Computed properties of Rb4IrO4 (I4/m)

The starting structure is a calculated one from the Alexandria database (agm006036583).

How was it computed?
HSE06: hybrid DFT (our DFT code), gave the structure
r2SCAN: meta-GGA DFT (our DFT code), relaxed for itself
MACE-MPA-0: machine-learned potential, relaxed for itself

Computing times, on virtual CPUs of a shared AMD EPYC server
Method | k-points | One run
HSE06 (our DFT code) | 6×6×6 | 52 s on 8 CPUs
HSE06 (VASP) | 3×3×3 | not given
r2SCAN (our DFT code) | 6×6×6 | 78 s on 1 CPU
r2SCAN+D3(BJ)-ATM (our DFT code) | 6×6×6 | 43 s on 1 CPU
HISS (our DFT code) | 3×3×3 | 67 s on 1 CPU
MACE-MPA-0 | n/a | under 1 s on 1 CPU
One run is the wall time to compute the 9-atom cell from scratch, at fixed geometry with those k-points, plus any analysis of its bands, orbitals and charges, which differs between methods. Semilocal runs correct the energies, forces and stresses of HSE06 (VASP) and HISS (our DFT code) for a coarse k-mesh, and a single run's time leaves them out.

Spin-orbit coupling is left out of the properties listed below, though the crystal holds Ir. Bulk Rb4IrO4 was computed with parallel spins. At its relaxed geometry under PBEsol, the lower of two antiparallel starts ends about 15 meV per magnetic atom lower, so the moment, gap and stability given are not the ground state's.

Where are the atoms?
data_Rb4IrO4
_symmetry_space_group_name_H-M 'I4/m'
_symmetry_Int_Tables_number 87
_cell_length_a 8.32
_cell_length_b 8.32
_cell_length_c 5.628
_cell_angle_alpha 90
_cell_angle_beta 90
_cell_angle_gamma 90
loop_
_atom_site_label
_atom_site_fract_x
_atom_site_fract_y
_atom_site_fract_z
O1 0.2194 0.0671 0
Rb1 0.2068 0.3961 0
Ir1 0 0 0

What does the calculation predict?
Band gap (eV): HSE06 gives 2.24, r2SCAN gives 0.92
Formation energy (eV/atom): HSE06 gives −1.159, r2SCAN gives −1.338, MACE-MPA-0 gives −1.283
Spin moment per atom (μB): HSE06 gives 0.33, r2SCAN gives 0.33
Volume per atom (Å³): HSE06 gives 21.64, r2SCAN gives 20.91, MACE-MPA-0 gives 21.96
Bulk modulus (GPa): MACE-MPA-0 gives 27
Shear modulus (GPa): MACE-MPA-0 gives 9

In HSE06 the valence edge is mainly Ir d and O p. The hybrid HISS in our DFT code disagrees on the band gap, giving 3.16 eV. Local-orbital LDA in the program SIESTA disagrees on the band gap, giving 0.12 eV.

What is known of its stability?
At 0 K, PBEsol in our DFT code finds no imaginary vibration at the zone centre.